Relaxed structures: In6GaAs7

One point defect at a time was put into In6GaAs7: As vacancy (site 2 of 4); Li interstitial. The perfect cell has 28 atoms. Its lattice was held, and the atoms relaxed.

In6GaAs7 (I-4m2), relaxed in r2SCAN+D3(BJ):
{"group": "I-4m2", "cell": {"a": 4.254, "c": 42.151}, "sites": [["As", "2a", 0, 0, 0], ["As", "4e", 0, 0, 0.1458], ["As", "4e", 0, 0, 0.2812], ["As", "4e", 0, 0, 0.4271], ["Ga", "2d", 0, 0.5, 0.75], ["In", "4f", 0, 0.5, 0.0364], ["In", "4f", 0, 0.5, 0.1822], ["In", "4f", 0, 0.5, 0.6093]]}

A neutral As vacancy (site 2 of 4) in In6GaAs7 (I-4m2), 28-atom cell, relaxed in r2SCAN:
27
Lattice="-4.2752 -4.2752 0 -4.2752 4.2752 0 2.1376 -2.1376 -21.1738" pbc="T T T"
In -0.001 -2.16 -19.642
In -4.279 -2.146 -19.636
As -4.276 0.001 -18.057
As -0.005 -0.002 -18.069
In -2.145 -4.204 -16.503
In -2.137 0.059 -16.494
As -6.416 -2.052 -14.928
As -2.141 -2.063 -14.913
In -4.289 -1.987 -13.356
In 0.007 -1.989 -13.355
As -4.368 -4.118 -11.731
As -4.189 0.157 -11.73
Ga -2.142 -3.6 -10.923
Ga -2.141 0.429 -10.001
As -2.139 -1.988 -9.161
In -4.49 -2.444 -7.916
In -4.061 1.831 -7.92
As -4.324 -0.277 -6.324
As 0.045 -0.28 -6.325
In -2.139 -0.223 -4.79
In -6.415 -0.111 -4.707
As -2.139 1.966 -3.211
As -2.14 -2.27 -3.129
In -4.307 -2.234 -1.604
In -4.248 2.04 -1.605
As -4.281 -0.082 -0.029
As -4.274 4.193 -0.031

A neutral As vacancy (site 2 of 4) in In6GaAs7 (I-4m2), 28-atom cell, relaxed in PBEsol:
27
Lattice="-4.2644 -4.2644 0 -4.2644 4.2644 0 2.1322 -2.1322 -21.0737" pbc="T T T"
In -0.002 -2.159 -19.549
In -4.268 -2.14 -19.541
As -4.263 -0.001 -17.965
As -0.007 -0.005 -17.981
In -2.141 -4.197 -16.419
In -2.13 0.062 -16.401
As -2.136 -2.063 -14.831
As -6.4 -2.043 -14.838
In -4.273 -1.989 -13.271
In 0.001 -1.992 -13.271
As -4.376 -4.113 -11.65
As -4.161 0.151 -11.648
Ga -2.137 -3.57 -10.875
Ga -2.136 0.453 -9.942
As -2.134 -1.957 -9.104
In -4.496 -2.445 -7.898
In -4.03 1.819 -7.905
As -4.316 -0.284 -6.316
As 0.048 -0.289 -6.316
In -2.134 -0.23 -4.79
In -6.399 -0.1 -4.697
As -2.134 1.958 -3.221
As -2.135 -2.26 -3.119
In -4.304 -2.23 -1.606
In -4.23 2.034 -1.606
As -4.271 -0.084 -0.034
As -4.263 4.181 -0.036

A neutral As vacancy (site 2 of 4) in In6GaAs7 (I-4m2), 28-atom cell, relaxed in r2SCAN+D3(BJ):
27
Lattice="-4.2538 -4.2538 0 -4.2538 4.2538 0 2.1269 -2.1269 -21.0755" pbc="T T T"
In -0.001 -2.15 -19.553
In -4.258 -2.134 -19.543
As -4.252 0.003 -17.966
As -0.007 -0.002 -17.979
In -2.134 -4.174 -16.42
In -2.125 0.067 -16.403
As -6.382 -2.028 -14.841
As -2.13 -2.047 -14.83
In -4.264 -1.962 -13.272
In 0.006 -1.964 -13.273
As -4.367 -4.082 -11.653
As -4.145 0.172 -11.65
Ga -2.13 -3.556 -10.888
Ga -2.129 0.493 -9.852
As -2.129 -1.938 -9.135
In -4.459 -2.465 -7.918
In -4.053 1.789 -7.919
As -4.318 -0.309 -6.319
As 0.059 -0.309 -6.32
In -2.129 -0.242 -4.804
In -6.384 -0.127 -4.69
As -2.13 1.932 -3.214
As -2.129 -2.267 -3.128
In -4.288 -2.232 -1.608
In -4.225 2.021 -1.607
As -4.262 -0.09 -0.033
As -4.251 4.165 -0.035

A neutral Li interstitial in In6GaAs7 (I-4m2), 28-atom cell, relaxed in r2SCAN:
29
Lattice="-4.2752 -4.2752 0 -4.2752 4.2752 0 2.1376 -2.1376 -21.1738" pbc="T T T"
In -4.275 -2.138 -19.676
In 0 -2.138 -19.676
As -4.265 -4.275 -18.122
As -4.286 0 -18.122
In -2.138 -4.275 -16.596
In -2.138 0 -16.633
As -2.138 -2.133 -15.019
As -2.138 2.133 -15.019
Li -2.138 0 -13.466
In -4.275 -2.138 -13.434
In 0 -2.138 -13.434
As -4.263 0 -11.87
As -0.012 0 -11.87
Ga -6.413 0 -10.536
Ga -2.138 0 -10.496
As -6.413 -2.132 -9.238
As -2.138 -2.143 -9.238
In -4.275 -2.138 -7.684
In -4.275 2.138 -7.685
As -4.273 0 -6.154
As -0.002 0 -6.154
In -6.413 0 -4.626
In -2.138 0 -4.622
As -6.411 -2.137 -3.089
As -2.14 -2.139 -3.089
In -4.275 -2.138 -1.56
In -4.275 2.138 -1.568
As -4.275 0.004 -0.021
As 0 -0.004 -0.021

A neutral Li interstitial in In6GaAs7 (I-4m2), 28-atom cell, relaxed in PBEsol:
29
Lattice="-4.2644 -4.2644 0 -4.2644 4.2644 0 2.1322 -2.1322 -21.0737" pbc="T T T"
In -4.264 -2.132 -19.584
In 0 -2.132 -19.581
As -4.259 -4.263 -18.038
As -4.27 -0.001 -18.038
In -2.132 -4.264 -16.528
In -2.132 0 -16.545
As -6.397 -2.129 -14.951
As -2.131 -2.135 -14.951
In -4.264 -2.132 -13.373
In 0 -2.132 -13.372
Li -2.132 0 -13.41
As -4.255 0 -11.809
As -0.009 0 -11.809
Ga -6.397 0 -10.483
Ga -2.132 0 -10.45
As -6.396 -2.127 -9.192
As -2.133 -2.137 -9.192
In -4.264 -2.132 -7.645
In -4.264 2.132 -7.647
As -4.262 0.001 -6.124
As -0.002 -0.001 -6.124
In -6.397 0 -4.604
In -2.132 0 -4.598
As -6.394 -2.131 -3.075
As -2.135 -2.134 -3.075
In -4.264 -2.132 -1.551
In -4.264 2.132 -1.56
As -4.264 0.004 -0.022
As -0.001 -0.004 -0.022

A neutral Li interstitial in In6GaAs7 (I-4m2), 28-atom cell, relaxed in r2SCAN+D3(BJ):
29
Lattice="-4.2538 -4.2538 0 -4.2538 4.2538 0 2.1269 -2.1269 -21.0755" pbc="T T T"
In -4.254 -2.127 -19.582
In 0 -2.127 -19.581
As -4.243 -4.253 -18.034
As -4.264 0 -18.034
In -2.127 0 -16.55
In -2.127 -4.254 -16.513
As -2.127 -2.124 -14.945
As -2.127 2.124 -14.945
In -4.254 -2.127 -13.367
In 0 -2.127 -13.367
Li -2.127 0 -13.4
As -4.243 0 -11.81
As -0.011 0 -11.81
Ga -6.381 0 -10.491
Ga -2.127 0 -10.449
As -6.38 -2.12 -9.202
As -2.127 -2.134 -9.202
In -4.254 -2.127 -7.655
In -4.254 2.127 -7.656
As -4.252 0.001 -6.131
As -0.002 -0.001 -6.131
In -6.381 0 -4.609
In -2.127 0 -4.604
As -6.378 -2.125 -3.077
As -2.129 -2.128 -3.077
In -4.254 -2.127 -1.553
In -4.254 2.127 -1.562
As -4.253 0.004 -0.02
As 0 -0.004 -0.02
